Ti3Cr2Fe2B3 (R-3m)

The starting structure is that of Ti5Al2C3 (R-3m), with the Ti on one of its sites replaced by Fe, Al replaced by Cr, and C replaced by B.

Method
VASP relaxed the atoms and the lattice in PBE, with PBE PAW potentials (B, Ti_pv, Cr_pv, Fe_pv), a 520 eV cutoff, Gaussian smearing of 0.1 eV and 10×10×10 k-points along the computed cell's own vectors. The spins are collinear and spin–orbit coupling is left out, so no moment has an orbital part. An atom's moment is the part within a sphere round it, so the atoms' moments needn't add up to the cell's. In a test, such moments on V to Ni lay typically 0.2 to 0.4 μB from measured ordered moments. In a test, a search of spin orders like the one below ended with antiparallel spins for three in four known antiferromagnets, and with parallel ones for seven in eight ferromagnets.

Computing times, on virtual CPUs of a shared server
Method | k-points | Work | Runs | Total CPU time
PBE (VASP) | 10×10×10 | 1 cell of 20 atoms, relaxed | 11 | 23 h
A total includes any relaxation, mostly from another method's geometry, and further runs for band edges, spin states, other properties or references, whose cells and meshes can differ.

A machine-learned potential finds that the relaxed structure, once disturbed, distorts and gains about 362 meV per atom or more. The PBE formation energy is against the pure elements, each relaxed by the same method, and has no fitted corrections. In a test on known compounds, such values lay typically 0.05 eV per atom from measured enthalpies, and over 0.18 in one case of ten.

Results
Net spin moment of the 20-atom cell: PBE gives 0.00 μB
Formation energy: PBE gives 0.116 eV/atom
Volume: PBE gives 12.20 Å³ per atom

In PBE the state given has antiparallel spins that cancel, and no gap or one of under 0.1 eV. Its spins started with sizes of 3 μB on Cr and 3 μB on Fe. The cell was doubled to hold this order. The crystal was first relaxed from a start with parallel spins, and two other patterns of signs were then tried at that geometry. The lower lay 1 meV per atom of Cr or Fe below the first state, so it was relaxed in its turn and is the one given. The first had parallel spins, with a net moment of 16.30 μB for this cell. So small a difference leaves the true order open. The relaxation kept the symmetry of the atoms and their starting spins. Any distortions of under 0.02 Å were then averaged out.

As the formation energy is positive, the crystal is unstable against its elements in this method.

Structure
The crystal is trigonal (R-3m). Its 20-atom cell in extended XYZ format, in Å:
20
Lattice="-2.9871 0 0 1.4935 -2.5869 0 1.4935 -0.8623 31.5887" pbc="T T T"
B -1.494 -0.862 25.111
B 0 -1.725 22.272
B 0 0 0
B 0 -1.725 9.317
B 1.494 -2.587 6.477
B 0 -1.725 15.794
Ti 1.494 -2.587 23.692
Ti -1.494 -0.862 20.892
Ti 0 -1.725 26.491
Ti -1.494 -0.862 7.897
Ti 0 -1.725 5.098
Ti 1.494 -2.587 10.696
Cr 1.494 -2.587 28.611
Cr 1.494 -2.587 18.772
Cr -1.494 -0.862 12.817
Cr -1.494 -0.862 2.977
Fe -1.494 -0.862 16.846
Fe 0 -1.725 30.537
Fe 0 -1.725 1.052
Fe 1.494 -2.587 14.742

Spin moments in μB, in the same order of atoms:
PBE: 0.00 0.00 −0.12 0.00 0.00 0.12 0.00 0.17 −0.17 0.00 −0.17 0.17 2.37 −2.37 −2.37 2.37 −1.77 1.77 1.77 −1.77